Relaxed structures: Li2GeO3

In Li2GeO3, a fraction x of the Ge atoms was replaced by Si. Every composition used one cell of 12 atoms with 2 of these sites, and the atoms and the lattice relaxed.

Li2GeO3 (Cmc21), relaxed in LDA (GPAW):
{"group": "Cmc2_1", "cell": {"a": 9.563, "b": 5.424, "c": 4.811}, "sites": [["Ge", "4a", 0, 0.1798, 0.9963], ["Li", "8b", 0.1748, 0.3404, 0.4907], ["O", "4a", 0, 0.1381, 0.6204], ["O", "8b", 0.1546, 0.32, 0.0919]]}

Li4SiGeO6 (Cm), relaxed in LDA (GPAW):
{"group": "Cm", "cell": {"a": 5.384, "b": 9.449, "c": 4.721, "beta": 90.17}, "sites": [["Ge", "2a", 0.1744, 0, 0.4971], ["Li", "4b", 0.1606, 0.3295, 0.4908], ["Li", "4b", 0.3441, 0.1777, 0.994], ["O", "2a", 0.1191, 0, 0.1166], ["O", "2a", 0.3613, 0.5, 0.64], ["O", "4b", 0.188, 0.3554, 0.0862], ["O", "4b", 0.3189, 0.1564, 0.5864], ["Si", "2a", 0.322, 0.5, 0.9953]]}

Li4SiGeO6 (Cm), relaxed in PBE (CP2K):
{"group": "Cm", "cell": {"a": 5.494, "b": 9.587, "c": 4.822, "beta": 90.21}, "sites": [["Ge", "2a", 0.1733, 0, 0.4996], ["Li", "4b", 0.1585, 0.3293, 0.4885], ["Li", "4b", 0.3475, 0.1787, 0.9908], ["O", "2a", 0.115, 0, 0.1214], ["O", "2a", 0.363, 0.5, 0.6469], ["O", "4b", 0.19, 0.3568, 0.0851], ["O", "4b", 0.3168, 0.1553, 0.5847], ["Si", "2a", 0.3231, 0.5, 0.9976]]}
